Relaxed structures: FeSe2

In FeSe2, one Se atom in 16 was replaced by As, Sb or I. All runs used one cell of 24 atoms, in which the atoms and the lattice relaxed.

FeSe2 (Pnnm), relaxed in PBE (VASP):
{"group": "Pnnm", "cell": {"a": 4.805, "b": 5.781, "c": 3.6}, "sites": [["Fe", "2a", 0, 0, 0], ["Se", "4g", 0.2179, 0.6325, 0]]}

As substituting for Se in FeSe2 (Pnnm), 1 in 16, spin-polarized, relaxed in PBE (VASP):
24
Lattice="-4.8228 5.7819 0 -4.8423 -5.7981 0 4.8325 0.0081 7.1447" pbc="T T T"
As -3.853 -3.7 0
Se -5.85 -2.162 0
Fe -4.828 0.008 0
Fe -0.016 -0.011 0
Se -3.766 2.113 0
Se -5.837 3.663 0
Fe -2.418 -2.896 1.718
Se -3.468 -0.782 1.77
Se -6.204 0.768 1.766
Se -1.366 0.77 1.784
Fe -2.42 2.893 1.805
Se -3.455 5.02 1.782
Se -3.783 -3.669 3.559
Se -1.056 -2.121 3.576
Fe -4.832 -0.006 3.572
Fe 0.001 0.003 3.573
Se -3.773 2.121 3.586
Se -1.046 3.669 3.569
Fe -2.43 -2.897 5.34
Se -1.375 -5.02 5.361
Se -3.464 -0.77 5.362
Se 1.364 -0.774 5.375
Se -1.371 0.776 5.378
Fe -2.408 2.894 5.427

Sb substituting for Se in FeSe2 (Pnnm), 1 in 16, spin-polarized, relaxed in PBE (VASP):
24
Lattice="-4.8338 5.7933 0 -4.893 -5.8424 0 4.8634 0.0245 7.1902" pbc="T T T"
Sb -3.851 -3.712 0
Se -5.966 -2.131 0
Fe -4.858 0.007 0
Se -3.787 2.109 0
Se -5.922 3.617 0
Fe -4.895 5.7 0
Se -3.482 -0.799 1.804
Se -6.23 0.764 1.8
Se -1.373 0.761 1.793
Fe -2.436 2.9 1.819
Se -3.485 5.014 1.798
Fe -2.396 -2.903 1.876
Se -3.821 -3.707 3.595
Se -1.036 -2.117 3.631
Fe -4.858 -0.02 3.589
Fe 0.006 0.005 3.601
Se -3.791 2.11 3.595
Se -1.006 3.701 3.559
Fe -2.367 2.915 5.315
Se -1.402 -5.057 5.397
Fe -2.465 -2.918 5.371
Se -3.515 -0.804 5.392
Se 1.382 -0.775 5.386
Se -1.367 0.788 5.391

I substituting for Se in FeSe2 (Pnnm), 1 in 16, spin-polarized, relaxed in PBE (VASP):
24
Lattice="-4.8703 5.8213 0 -4.8816 -5.8308 0 4.876 0.0047 7.2468" pbc="T T T"
I -3.818 -3.698 0
Se -6.091 -2.04 0
Fe -4.889 -0.005 0
Se -3.806 2.127 0
Se -5.918 3.659 0
Fe -4.899 5.747 0
Se -3.498 -0.771 1.827
Se -6.217 0.772 1.836
Se -1.387 0.754 1.819
Fe -2.446 2.919 1.802
Se -3.52 5.037 1.832
Fe -2.38 -2.903 1.872
Se -3.798 -3.69 3.632
Fe -4.872 -0.006 3.624
Fe 0.004 -0.001 3.623
Se -3.792 2.136 3.615
Se -1.046 3.69 3.591
Se -1.052 -2.136 3.655
Se -1.393 -5.072 5.428
Fe -2.451 -2.907 5.445
Se -3.526 -0.789 5.415
Se 1.378 -0.766 5.42
Se -1.341 0.776 5.411
Fe -2.375 2.923 5.375
